Relaxed structures: Rh5Pt4

In Rh5Pt4, every Pt atom was replaced by Cu or Pd. Each began in the structure of Rh5Pt4, and the atoms and the lattice relaxed within its symmetry.

Rh5Cu4 (I4/mmm), relaxed in PBEsol (VASP):
{"group": "I4/mmm", "cell": {"a": 7.848, "c": 3.718}, "sites": [["Cu", "8h", 0.1658, 0.1658, 0.5], ["Rh", "2a", 0, 0, 0], ["Rh", "8i", 0, 0.332, 0]]}

Rh5Pd4 (I4/mmm), relaxed in PBEsol (VASP):
{"group": "I4/mmm", "cell": {"a": 8.126, "c": 3.806}, "sites": [["Pd", "8h", 0.1663, 0.1663, 0.5], ["Rh", "2a", 0, 0, 0], ["Rh", "8i", 0, 0.338, 0]]}

Rh5Cu4 (I4/mmm), held on the lattice of Rh5Pt4, spin-polarized, relaxed in r2SCAN (VASP):
{"group": "I4/mmm", "cell": {"a": 8.209, "c": 3.863}, "sites": [["Cu", "8h", 0.1668, 0.1668, 0.5], ["Rh", "2a", 0, 0, 0], ["Rh", "8i", 0, 0.3332, 0]]}

Rh5Cu4 (I4/mmm), held on the lattice of Rh5Pt4, spin-polarized, relaxed in PBEsol (VASP):
{"group": "I4/mmm", "cell": {"a": 8.151, "c": 3.837}, "sites": [["Cu", "8h", 0.1658, 0.1658, 0.5], ["Rh", "2a", 0, 0, 0], ["Rh", "8i", 0, 0.3346, 0]]}
